K3Ta2NbS9 (P4/mmm)

K3Ta2NbS9 was modelled from K3Ta2NbO9 (P4/mmm; itself made from KTaO3 by substitution) by replacing O by S.

Method
Structure relaxed by PBEsol in a DFT program. Relaxed separately: the machine-learned potential MACE-MPA-0 and r2SCAN+D3(BJ)-ATM.

Computing times, on virtual CPUs of a shared Intel Xeon (Granite Rapids) server
Method | k-points | One run
PBEsol | 7×7×2 | 74 s on 1 CPU
r2SCAN+D3(BJ)-ATM | 7×7×2 | 94 s on 1 CPU
HSE06 | 4×4×1 | 6.6 min on 1 CPU
MACE-MPA-0 | n/a | under 1 s on 1 CPU
One run is the wall time to compute the 15-atom cell from scratch, at fixed geometry with those k-points, plus any analysis of its bands, orbitals and charges, which differs between methods.

A machine-learned potential finds that this structure, once disturbed, distorts and gains at least 46 meV per atom. The density of states is a broadened average over interpolated bands, and can be 20% or more from the value at the Fermi level itself. The formation energy's elemental references include the S8 molecule.

Structure
The crystal is tetragonal (P4/mmm). Its primitive cell in POSCAR format:
K3Ta2NbS9
1.0
4.8098 0 0
0 0 4.8098
0 -14.4352 0
S K Nb Ta
9 3 1 2
Direct
0.5 0 0.1664
0 0.5 0.1664
0 0 0
0.5 0 0.8336
0 0.5 0.8336
0 0 0.6673
0.5 0 0.5
0 0.5 0.5
0 0 0.3327
0.5 0.5 0
0.5 0.5 0.6668
0.5 0.5 0.3332
0 0 0.5
0 0 0.1668
0 0 0.8332

Properties
Property | Method and value
Formation energy (eV/atom) | PBEsol gives −1.032, MACE-MPA-0 gives −0.965, r2SCAN+D3(BJ)-ATM gives −1.247
Volume per atom (Å³) | PBEsol gives 22.26, MACE-MPA-0 gives 23.22, r2SCAN+D3(BJ)-ATM gives 22.51
Density of states within 0.4 eV of E_F (states/eV per atom) | PBEsol gives 0.32, r2SCAN+D3(BJ)-ATM gives 0.28
Highest phonon at Γ (cm⁻¹) | PBEsol gives 411, MACE-MPA-0 gives 337

It has no band gap in PBEsol, and the states at the Fermi level are mainly S p.

Stability
At 0 K, PBEsol finds no imaginary vibration at the zone centre, though MACE-MPA-0 finds it unstable, with imaginary vibration at the zone centre (down to 125i cm⁻¹).